Relaxed structures: RuVO4

Biaxial strain was applied to RuVO4 in the (001) plane. Positive strain is tensile. Indices refer to the conventional cell of the ordered crystal (Cmmm). On the tetragonal axes of the simpler crystal in which V and Ru aren't told apart, (001) is of the type {001}. The atoms and the rest of the lattice relaxed, so that the only stress is the imposed one.

RuVO4 (Cmmm), -1.5% biaxial strain in the (001) plane, relaxed in PBEsol (Quantum ESPRESSO):
{"group": "Cmmm", "cell": {"a": 6.422, "b": 6.522, "c": 2.795}, "sites": [["O", "4h", 0.1976, 0, 0.5], ["O", "4i", 0, 0.2865, 0], ["Ru", "2c", 0, 0.5, 0.5], ["V", "2a", 0, 0, 0]]}

RuVO4 (Cmmm), +1.5% biaxial strain in the (001) plane, relaxed in PBEsol (Quantum ESPRESSO):
{"group": "Cmmm", "cell": {"a": 6.618, "b": 6.72, "c": 2.711}, "sites": [["O", "4h", 0.2006, 0, 0.5], ["O", "4i", 0, 0.2843, 0], ["Ru", "2c", 0, 0.5, 0.5], ["V", "2a", 0, 0, 0]]}

RuVO4 (Cmmm), +3% biaxial strain in the (001) plane, relaxed in PBEsol (Quantum ESPRESSO):
{"group": "Cmmm", "cell": {"a": 6.716, "b": 6.82, "c": 2.683}, "sites": [["O", "4h", 0.2012, 0, 0.5], ["O", "4i", 0, 0.2841, 0], ["Ru", "2c", 0, 0.5, 0.5], ["V", "2a", 0, 0, 0]]}

RuVO4 (Cmmm), +3% biaxial strain in the (001) plane, other dimensions held, relaxed in PBEsol (Quantum ESPRESSO):
{"group": "Cmmm", "cell": {"a": 6.716, "b": 6.82, "c": 2.748}, "sites": [["O", "4h", 0.1986, 0, 0.5], ["O", "4i", 0, 0.2861, 0], ["Ru", "2c", 0, 0.5, 0.5], ["V", "2a", 0, 0, 0]]}
